Computed properties of CaPdCoSb2 (P-4m2)

This crystal was derived from CaAgCoAs2 (I-4m2; itself made from BaPd2As2 by substitution) by replacing Ag by Pd, then replacing As by Sb.

We optimised the atoms and lattice with plane-wave PBE in Quantum ESPRESSO, keeping the symmetry. For comparison we relaxed it with the machine-learned potential PET-OMat-S.

Computing times, on virtual CPUs of a shared Intel Xeon (Granite Rapids) server
Method | k-points | One run
PBE (Quantum ESPRESSO) | 7×7×3 | 3.7 min on 8 CPUs
PET-OMat-S | n/a | under 1 s on 1 CPU
One run is the wall time to compute the 10-atom cell from scratch, at fixed geometry with those k-points, plus any analysis of its bands, orbitals and charges, which differs between methods.

To within 0.02 Å, the relaxed crystal has the higher symmetry I-4m2. In a test of crystals so near a higher symmetry, about one in twenty had stopped over 1 meV per atom short of its minimum. The density of states is a broadened average over interpolated bands, and can be 20% or more from the value at the Fermi level itself. Bulk CaPdCoSb2 was computed with one antiparallel order, which can lower its symmetry. At its relaxed geometry under PBE, the parallel order ends within 15 meV per magnetic atom, so the true order is left open.

data_CaPdCoSb2
_symmetry_space_group_name_H-M 'P-4m2'
_symmetry_Int_Tables_number 115
_cell_length_a 4.474
_cell_length_b 4.474
_cell_length_c 11.081
_cell_angle_alpha 90
_cell_angle_beta 90
_cell_angle_gamma 90
loop_
_atom_site_label
_atom_site_fract_x
_atom_site_fract_y
_atom_site_fract_z
Ca1 0 0.5 0.2499
Co1 0.5 0.5 0.5
Sb1 0.5 0 0.3807
Pd1 0 0 0.5
Co2 0 0 0
Sb2 0.5 0 0.1193
Pd2 0.5 0.5 0

At 0 K, PET-OMat-S finds almost no stiffness against one strain.

Property | Method and value
Formation energy (eV/atom) | PBE gives −0.409, PET-OMat-S gives −0.439
Volume per atom (Å³) | PBE gives 22.18, PET-OMat-S gives 22.03
Density of states within 0.4 eV of E_F (states/eV per atom) | PBE gives 0.74

It has no band gap in PBE. r2SCAN in our DFT code has no result, as it didn't converge within the allowed steps.